Relaxed structures: NbO

The amount of Sb in NbO was varied, by putting it in place of one Nb atom in cells of 24 and 12 atoms. In each cell the atoms and the lattice relaxed.

NbO (Pm-3m), relaxed in PBE (Quantum ESPRESSO):
{"group": "Pm-3m", "cell": {"a": 4.234}, "sites": [["Nb", "3c", 0, 0.5, 0.5], ["O", "3d", 0, 0, 0.5]]}

NbO (Pm-3m), relaxed in LAK (VASP):
{"group": "Pm-3m", "cell": {"a": 4.263}, "sites": [["Nb", "3c", 0, 0.5, 0.5], ["O", "3d", 0, 0, 0.5]]}

Sb substituting for Nb in NbO (Pm-3m), 8.33% Sb, relaxed in PBE (Quantum ESPRESSO):
{"group": "I4/mmm", "cell": {"a": 8.604, "c": 8.418}, "sites": [["Nb", "2b", 0, 0, 0.5], ["Nb", "4c", 0, 0.5, 0], ["Nb", "16n", 0, 0.2528, 0.2503], ["O", "8f", 0.25, 0.25, 0.25], ["O", "8i", 0, 0.2661, 0], ["O", "8j", 0, 0.2492, 0.5], ["Sb", "2a", 0, 0, 0]]}

Sb substituting for Nb in NbO (Pm-3m), 8.33% Sb, relaxed in LAK (VASP):
{"group": "I4/mmm", "cell": {"a": 8.645, "c": 8.481}, "sites": [["Nb", "2b", 0, 0, 0.5], ["Nb", "4c", 0, 0.5, 0], ["Nb", "16n", 0, 0.2525, 0.2504], ["O", "8f", 0.25, 0.25, 0.25], ["O", "8i", 0, 0.2647, 0], ["O", "8j", 0, 0.2492, 0.5], ["Sb", "2a", 0, 0, 0]]}

Sb substituting for Nb in NbO (Pm-3m), 16.7% Sb, relaxed in PBE (Quantum ESPRESSO):
{"group": "I4mm", "cell": {"a": 6.327, "c": 8.233}, "sites": [["Nb", "2a", 0, 0, 0.0099], ["Nb", "8c", 0.2431, 0.2431, 0.2438], ["O", "4b", 0, 0.5, 0.2497], ["O", "8c", 0.2244, 0.2244, 0.9876], ["Sb", "2a", 0, 0, 0.5544]]}

Sb substituting for Nb in NbO (Pm-3m), 16.7% Sb, relaxed in LAK (VASP):
{"group": "I4mm", "cell": {"a": 6.42, "c": 8.233}, "sites": [["Nb", "2a", 0, 0, 0.01], ["Nb", "8c", 0.2382, 0.2382, 0.2429], ["O", "4b", 0, 0.5, 0.249], ["O", "8c", 0.2215, 0.2215, 0.9847], ["Sb", "2a", 0, 0, 0.571]]}
